Relaxed structures: VPtTe4

A uniaxial stress strained VPtTe4 along [001]. Positive strain is tensile. Indices refer to the conventional cell of the ordered crystal (C2/m). On the hexagonal axes of the simpler crystal in which V and Pt aren't told apart, [001] is of the type <10-10>. The atoms and the rest of the lattice relaxed, so that the only stress is the imposed one.

VPtTe4 (C2/m), -0.75% uniaxial strain along [001], spin-polarized, relaxed in PBE+D3(BJ) (GPAW):
{"group": "C2/m", "cell": {"a": 13.088, "b": 3.821, "c": 6.813, "beta": 120.32}, "sites": [["Pt", "2d", 0, 0.5, 0.5], ["Te", "4i", 0.1321, 0, 0.8], ["Te", "4i", 0.1342, 0.5, 0.2999], ["V", "2a", 0, 0, 0]]}

VPtTe4 (C2/m), -1.5% uniaxial strain along [001], spin-polarized, relaxed in PBE+D3(BJ) (GPAW):
{"group": "C2/m", "cell": {"a": 13.126, "b": 3.833, "c": 6.762, "beta": 120.33}, "sites": [["Pt", "2d", 0, 0.5, 0.5], ["Te", "4i", 0.1323, 0, 0.8003], ["Te", "4i", 0.1343, 0.5, 0.2998], ["V", "2a", 0, 0, 0]]}

VPtTe4 (C2/m), -2.25% uniaxial strain along [001], spin-polarized, relaxed in PBE+D3(BJ) (GPAW):
{"group": "C2/m", "cell": {"a": 13.17, "b": 3.847, "c": 6.711, "beta": 120.35}, "sites": [["Pt", "2d", 0, 0.5, 0.5], ["Te", "4i", 0.1324, 0, 0.8004], ["Te", "4i", 0.1344, 0.5, 0.2997], ["V", "2a", 0, 0, 0]]}

VPtTe4 (C2/m), -2.25% uniaxial strain along [001], other dimensions held, spin-polarized, relaxed in PBE+D3(BJ) (GPAW):
{"group": "C2/m", "cell": {"a": 12.976, "b": 3.809, "c": 6.71, "beta": 119.76}, "sites": [["Pt", "2d", 0, 0.5, 0.5], ["Te", "4i", 0.1335, 0, 0.8], ["Te", "4i", 0.1359, 0.5, 0.2985], ["V", "2a", 0, 0, 0]]}
